Relaxed structures: Sr3V2O8

A uniaxial stress strained Sr3V2O8 along [0001]. Positive strain is tensile. The atoms and the rest of the lattice relaxed, so that the only stress is the imposed one.

Sr3V2O8 (R-3m), relaxed in vdW-DF (SIESTA):
{"group": "R-3m", "cell": {"a": 5.744, "c": 20.559}, "sites": [["O", "6c", 0, 0, 0.3226], ["O", "18h", 0.0026, 0.5013, 0.2321], ["Sr", "3a", 0, 0, 0], ["Sr", "6c", 0, 0, 0.2027], ["V", "6c", 0, 0, 0.4062]]}

Sr3V2O8 (R-3m), -1.2% uniaxial strain along [0001], relaxed in PBEsol (VASP):
{"group": "R-3m", "cell": {"a": 5.61, "c": 19.807}, "sites": [["O", "6c", 0, 0, 0.3211], ["O", "18h", 0.0001, 0.5001, 0.7684], ["Sr", "3a", 0, 0, 0], ["Sr", "6c", 0, 0, 0.2011], ["V", "6c", 0, 0, 0.4064]]}

Sr3V2O8 (R-3m), -1.2% uniaxial strain along [0001], relaxed in r2SCAN (our DFT code):
{"group": "R-3m", "cell": {"a": 5.635, "c": 19.876}, "sites": [["O", "6c", 0, 0, 0.3214], ["O", "18h", 0.0022, 0.5011, 0.2319], ["Sr", "3a", 0, 0, 0], ["Sr", "6c", 0, 0, 0.2012], ["V", "6c", 0, 0, 0.4062]]}

Sr3V2O8 (R-3m), -1.2% uniaxial strain along [0001], relaxed in vdW-DF (SIESTA):
{"group": "R-3m", "cell": {"a": 5.769, "c": 20.313}, "sites": [["O", "6c", 0, 0, 0.322], ["O", "18h", 0.0032, 0.5016, 0.2321], ["Sr", "3a", 0, 0, 0], ["Sr", "6c", 0, 0, 0.2018], ["V", "6c", 0, 0, 0.4064]]}

Sr3V2O8 (R-3m), +1.2% uniaxial strain along [0001], relaxed in PBEsol (VASP):
{"group": "R-3m", "cell": {"a": 5.557, "c": 20.288}, "sites": [["O", "6c", 0, 0, 0.3221], ["O", "18h", 0.0014, 0.5007, 0.7684], ["Sr", "3a", 0, 0, 0], ["Sr", "6c", 0, 0, 0.2027], ["V", "6c", 0, 0, 0.406]]}

Sr3V2O8 (R-3m), +1.2% uniaxial strain along [0001], relaxed in r2SCAN (our DFT code):
{"group": "R-3m", "cell": {"a": 5.585, "c": 20.359}, "sites": [["O", "6c", 0, 0, 0.3225], ["O", "18h", 0.001, 0.5005, 0.2319], ["Sr", "3a", 0, 0, 0], ["Sr", "6c", 0, 0, 0.2027], ["V", "6c", 0, 0, 0.4059]]}

Sr3V2O8 (R-3m), +1.2% uniaxial strain along [0001], relaxed in vdW-DF (SIESTA):
{"group": "R-3m", "cell": {"a": 5.721, "c": 20.807}, "sites": [["O", "6c", 0, 0, 0.3232], ["O", "18h", 0.002, 0.501, 0.2321], ["Sr", "3a", 0, 0, 0], ["Sr", "6c", 0, 0, 0.2035], ["V", "6c", 0, 0, 0.4061]]}

Sr3V2O8 (R-3m), +2.4% uniaxial strain along [0001], relaxed in PBEsol (VASP):
{"group": "R-3m", "cell": {"a": 5.533, "c": 20.528}, "sites": [["O", "6c", 0, 0, 0.3227], ["O", "18h", 0.0019, 0.501, 0.7684], ["Sr", "3a", 0, 0, 0], ["Sr", "6c", 0, 0, 0.2035], ["V", "6c", 0, 0, 0.4058]]}

Sr3V2O8 (R-3m), +2.4% uniaxial strain along [0001], relaxed in r2SCAN (our DFT code):
{"group": "R-3m", "cell": {"a": 5.563, "c": 20.6}, "sites": [["O", "6c", 0, 0, 0.3231], ["O", "18h", 0.0005, 0.5002, 0.232], ["Sr", "3a", 0, 0, 0], ["Sr", "6c", 0, 0, 0.2035], ["V", "6c", 0, 0, 0.4057]]}

Sr3V2O8 (R-3m), +2.4% uniaxial strain along [0001], relaxed in vdW-DF (SIESTA):
{"group": "R-3m", "cell": {"a": 5.699, "c": 21.053}, "sites": [["O", "6c", 0, 0, 0.3238], ["O", "18h", 0.0016, 0.5008, 0.2322], ["Sr", "3a", 0, 0, 0], ["Sr", "6c", 0, 0, 0.2043], ["V", "6c", 0, 0, 0.4059]]}

Sr3V2O8 (R-3m), +2.4% uniaxial strain along [0001], other dimensions held, relaxed in PBEsol (VASP):
{"group": "R-3m", "cell": {"a": 5.582, "c": 20.528}, "sites": [["O", "6c", 0, 0, 0.3228], ["O", "18h", 0.0003, 0.5001, 0.7681], ["Sr", "3a", 0, 0, 0], ["Sr", "6c", 0, 0, 0.2033], ["V", "6c", 0, 0, 0.4059]]}

Sr3V2O8 (R-3m), +2.4% uniaxial strain along [0001], other dimensions held, relaxed in r2SCAN (our DFT code):
{"group": "R-3m", "cell": {"a": 5.609, "c": 20.6}, "sites": [["O", "6c", 0, 0, 0.3232], ["O", "18h", 0.002, 0.501, 0.2322], ["Sr", "3a", 0, 0, 0], ["Sr", "6c", 0, 0, 0.2034], ["V", "6c", 0, 0, 0.4058]]}

Sr3V2O8 (R-3m), +2.4% uniaxial strain along [0001], other dimensions held, relaxed in vdW-DF (SIESTA):
{"group": "R-3m", "cell": {"a": 5.744, "c": 21.053}, "sites": [["O", "6c", 0, 0, 0.3238], ["O", "18h", 0.003, 0.5015, 0.2325], ["Sr", "3a", 0, 0, 0], ["Sr", "6c", 0, 0, 0.2042], ["V", "6c", 0, 0, 0.4059]]}
